Relaxed structures: Ga2TeSe

Sheets with different numbers of (0001) layers were taken from layered Ga2TeSe, stacked as in the bulk. Each sheet stands free in vacuum, and its atoms and in-plane lattice relaxed.

A sheet of Ga2TeSe (P3m1), 4 layers, relaxed in PBE+D3(BJ) (VASP):
16
Lattice="3.9351 0 0 -1.9676 3.4079 0 0 0 42.105" pbc="T T F"
Se 1.968 1.136 6.483
Ga 0 0 7.59
Ga 0 0 10.034
Te 1.968 1.136 11.38
Se 0 0 14.55
Ga 0 2.272 15.655
Ga 0 2.272 18.097
Te 0 0 19.439
Se 1.968 1.136 22.662
Ga 0 0 23.768
Ga 0 0 26.21
Te 1.968 1.136 27.556
Se 0 0 30.741
Ga 0 2.272 31.849
Ga 0 2.272 34.292
Te 0 0 35.641
